Crystal record: Na2NiBiF7 (Ima2)

The starting structure is that of Na2MgAlF7 (Ima2), with Mg replaced by Ni, and Al replaced by Bi.

Method
VASP relaxed the atoms and the lattice in PBE+U, with PBE PAW potentials (F, Na_pv, Ni_pv, Bi), a 520 eV cutoff, Gaussian smearing of 0.05 eV, U = 6.2 eV on Ni d and 4×4×4 k-points along the computed cell's own vectors. r2SCAN was run once at that geometry, with no U, from the same starting spins. The spins are collinear and spin–orbit coupling is left out, so no moment has an orbital part. An atom's moment is the part within a sphere round it, so the atoms' moments needn't add up to the cell's. In a test, such moments on V to Ni lay typically 0.2 to 0.4 μB from measured ordered moments. In a test, a search of spin orders like the one below ended with antiparallel spins for three in four known antiferromagnets, and with parallel ones for seven in eight ferromagnets.

Computing times, on virtual CPUs of a shared Intel Xeon server
Method | k-points | Work | Runs | Total CPU time
PBE+U (VASP) | 4×4×4 | 1 cell of 22 atoms, relaxed | 5 | 3.7 h
r2SCAN (VASP) | 4×4×4 | 1 cell of 22 atoms, fixed geometry | 1 | 2.5 h
A total includes any relaxation, mostly from another method's geometry, and further runs for band edges, spin states, other properties or references, whose cells and meshes can differ.

A machine-learned potential finds that the relaxed structure, once disturbed, distorts and gains about 15 meV per atom or more. The PBE+U formation energy is against the pure elements, each relaxed by the same method but with no U on Ni. It includes the fitted corrections of Wang et al. (2021) that the Materials Project uses: −0.462 eV for each F and −2.541 eV for each Ni. In a test on known compounds, such values lay typically 0.05 eV per atom from measured enthalpies, and over 0.18 in one case of ten. It doesn't show whether the crystal is stable against other compounds.

Structure
The crystal is orthorhombic (Ima2). Its 22-atom cell in fractional coordinates:
a, b, c = 7.715, 7.715, 7.715 Å; α, β, γ = 91.13°, 118.87°, 119.83°
F 0.5982 0.0286 0.3249
F 0.7036 0.2733 0.6751
F 0.7036 0.5286 0.9304
F 0.5982 0.7733 0.0696
F 0.1027 0.5543 0.3141
F 0.2402 0.7886 0.6859
F 0.2402 0.0543 0.9516
F 0.1027 0.2886 0.0484
F 0.1534 0.662 0.9914
F 0.6705 0.162 0.0086
F 0.6574 0.5193 0.3568
F 0.1624 0.3005 0.6432
F 0.1624 0.0193 0.3619
F 0.6574 0.8005 0.6381
Na 0.885 0.9157 0.4693
Na 0.4464 0.4157 0.5307
Na 0.9127 0.9127 0
Na 0.9127 0.4127 0.5
Ni 0.9079 0.4118 0.9961
Ni 0.4157 0.9118 0.0039
Bi 0.4082 0.4082 0
Bi 0.4082 0.9082 0.5

Spin moments in μB, in the same order of atoms:
PBE+U: −0.02 0.02 0.02 −0.02 0.02 −0.02 −0.02 0.02 0.00 0.00 0.00 0.00 0.00 0.00 0.00 0.00 0.00 0.00 1.83 −1.83 0.00 0.00
r2SCAN: −0.03 0.03 0.03 −0.03 0.03 −0.03 −0.03 0.03 0.00 0.00 0.00 0.00 0.00 0.00 0.00 0.00 0.00 0.00 1.75 −1.75 0.00 0.00

Results
Net spin moment of the 22-atom cell: PBE+U gives 0.00 μB, r2SCAN gives 0.00 μB
Formation energy: PBE+U gives −2.745 eV/atom
Volume: PBE+U gives 14.90 Å³ per atom

In PBE+U the state given has antiparallel spins that cancel, and a gap at the computed k-points. Its spins started with sizes of 3 μB on Ni. The crystal was first relaxed from a start with parallel spins, and one other pattern of signs was then tried at that geometry. That lay 18 meV per atom of Ni below the first state, so it was relaxed in its turn and is the one given. The first had parallel spins, with a net moment of 4.00 μB for this cell. An order that wasn't tried may lie lower. The relaxation kept the symmetry of the atoms and their starting spins. Any distortions of under 0.02 Å were then averaged out.